GePbS4 (I-4)

GePbS4 was built from GeSiS4 (I-4) by replacing Si by Pb.

How was it computed?
VASP relaxed the cell in r2SCAN, with PBE PAW potentials (S, Ge_d, Pb_d), a 500 eV cutoff, Gaussian smearing of 0.02 eV. A copy was also relaxed with the hybrid HSE06 (VASP).

Computing times, on virtual CPUs of a shared Intel Xeon server
Method | k-points | One run
r2SCAN (VASP) | 7×7×7 | not given
TASK (GPAW) | 7×7×7 | 4.7 min on 2 CPUs
TASK (GPAW, second run) | 7×7×7 | 2.7 min on 2 CPUs
DD-RSH-CAM (VASP) | 4×4×4 | not given
HSE06 (VASP) | 3×3×3 | not given
One run is the wall time to compute the 6-atom cell from scratch, at fixed geometry with those k-points, plus any analysis of its bands, orbitals and charges, which differs between methods. One run of DD-RSH-CAM (VASP) leaves out the run for its permittivity. Semilocal runs correct the energies, forces and stresses of HSE06 (VASP) for a coarse k-mesh, and a single run's time leaves them out.

Spin-orbit coupling is left out of the gap, though the crystal holds Pb. The formation energy's elemental references include the S8 molecule. A mobility here is the drift mobility that phonons alone allow, with no impurities, defects or alloy disorder; a Hall mobility can be 0.6 to 2 times that. It is from the Boltzmann equation at the r2SCAN geometry, with bands fitted to a separate HSE06 run and spin–orbit coupling added. The phonons and couplings are PBEsol's, as the program for them takes no meta-GGA. The phonons are adjusted to match the speeds of sound and zone-centre vibrations of r2SCAN (VASP), and PBEsol's permittivity is lowered by a rule tuned to measured ones. In tests with r2SCAN the mobility was 0.7 to 1.2 times the highest measured one for the purest crystals (Si, Ge, GaAs and InP). Across 33 crystals this ratio was typically 1.3, as it was with PBEsol, and between 0.8 and 5 in four cases out of five. A change of under about 10% can be numerical. For electrons, two kinds of valley lie so close in energy that HSE06's usual error could change the mobility greatly. The HSE06 k-mesh is coarse, which can put its gap about 0.05 eV off.

Where are the atoms?
The crystal is tetragonal (I-4). Its primitive cell in fractional coordinates:
a, b, c = 6.348, 6.348, 6.348 Å; α, β, γ = 125.22°, 125.22°, 81.17°
Pb 0.25 0.75 0.5
S 0.8749 0.3339 0.9724
S 0.6661 0.6384 0.541
S 0.3616 0.9025 0.0276
S 0.0975 0.1251 0.459
Ge 0 0 0

What does the calculation predict?
Property | r2SCAN | HSE06
Band gap (eV) | 1.44 | 2.34
Formation energy (eV/atom) | −0.244 | −0.175
Volume per atom (Å³) | 27.41 | 28.14
Electron mobility at 300 K (mean over directions), in cm²/(V s) | 16.7 | n/a

In r2SCAN the gap is direct; the valence edge is mainly S p; the conduction edge is mainly S p and Pb s. Local-orbital PBEsol+D3(BJ) in the program SIESTA has no result, as it relaxes the crystal to another structure.

What is known of its stability?
At 0 K, r2SCAN finds no imaginary vibration at the zone centre.